Hexagonal AgCu4In from first principles

The starting structure is that of Ni2In (P6_3/mmc), with Ni replaced by Cu and half of the In replaced by Ag in one ordered arrangement.

PBEsol: plane-wave DFT (VASP), gave the structure
MACE-MPA-0: machine-learned potential, relaxed for itself

Computing times, on virtual CPUs of a shared server
Method | k-points | One run
PBEsol (VASP) | 9×9×7 | 84 s on 1 CPU
TPSS (VASP) | 9×9×7 | 4.6 min on 2 CPUs
MACE-MPA-0 | n/a | under 1 s on 1 CPU
One run is the wall time to compute the 6-atom cell from scratch, at fixed geometry with those k-points, plus any analysis of its bands, orbitals and charges, which differs between methods.

A machine-learned potential finds that this structure, once disturbed, distorts and gains at least 77 meV per atom. The density of states is a broadened average over interpolated bands, and can be 20% or more from the value at the Fermi level itself.

Property | Method and value
Formation energy (eV/atom) | PBEsol gives 0.117, MACE-MPA-0 gives 0.121
Volume per atom (Å³) | PBEsol gives 14.05, MACE-MPA-0 gives 14.88
Density of states at E_F (states/eV per atom) | PBEsol gives 0.31

It has no band gap in PBEsol, and the states at the Fermi level are mainly Cu d and Cu p.

At 0 K, MACE-MPA-0 finds it unstable against strain. In PBEsol it is unstable against its elements.

Hexagonal, P-6m2 (No. 187), with a = 4.333 Å, c = 5.185 Å
Cu 2g (0, 0, 0.254), 1f (2/3, 1/3, 1/2), 1c (1/3, 2/3, 0)
Ag 1d (1/3, 2/3, 1/2)
In 1e (2/3, 1/3, 0)